Relaxed structures: CoCu5Sn6

Biaxial strain was applied to CoCu5Sn6 in the (0001) plane. Positive strain is tensile. The atoms and the rest of the lattice relaxed, so that the only stress is the imposed one.

CoCu5Sn6 (R-3), -3% biaxial strain in the (0001) plane, relaxed in PBE (GPAW):
{"group": "R-3", "cell": {"a": 6.909, "c": 15.835}, "sites": [["Co", "3b", 0, 0, 0.5], ["Cu", "3a", 0, 0, 0], ["Cu", "6c", 0, 0, 0.1662], ["Cu", "6c", 0, 0, 0.3288], ["Sn", "18f", 0.0014, 0.3223, 0.5809]]}

CoCu5Sn6 (R-3), -1.5% biaxial strain in the (0001) plane, relaxed in PBE (GPAW):
{"group": "R-3", "cell": {"a": 7.016, "c": 15.625}, "sites": [["Co", "3b", 0, 0, 0.5], ["Cu", "3a", 0, 0, 0], ["Cu", "6c", 0, 0, 0.166], ["Cu", "6c", 0, 0, 0.3291], ["Sn", "18f", 0.0011, 0.322, 0.5806]]}

CoCu5Sn6 (R-3), +1.5% biaxial strain in the (0001) plane, relaxed in PBE (GPAW):
{"group": "R-3", "cell": {"a": 7.23, "c": 15.246}, "sites": [["Co", "3b", 0, 0, 0.5], ["Cu", "3a", 0, 0, 0], ["Cu", "6c", 0, 0, 0.1656], ["Cu", "6c", 0, 0, 0.3297], ["Sn", "18f", 0.0004, 0.321, 0.5801]]}

CoCu5Sn6 (R-3), +3% biaxial strain in the (0001) plane, relaxed in PBE (GPAW):
{"group": "R-3", "cell": {"a": 7.336, "c": 15.1}, "sites": [["Co", "3b", 0, 0, 0.5], ["Cu", "3a", 0, 0, 0], ["Cu", "6c", 0, 0, 0.1654], ["Cu", "6c", 0, 0, 0.33], ["Sn", "18f", 0, 0.3204, 0.5798]]}

CoCu5Sn6 (R-3), +3% biaxial strain in the (0001) plane, other dimensions held, relaxed in PBE (GPAW):
{"group": "R-3", "cell": {"a": 7.336, "c": 15.425}, "sites": [["Co", "3b", 0, 0, 0.5], ["Cu", "3a", 0, 0, 0], ["Cu", "6c", 0, 0, 0.1654], ["Cu", "6c", 0, 0, 0.3296], ["Sn", "18f", 0, 0.6805, 0.4203]]}
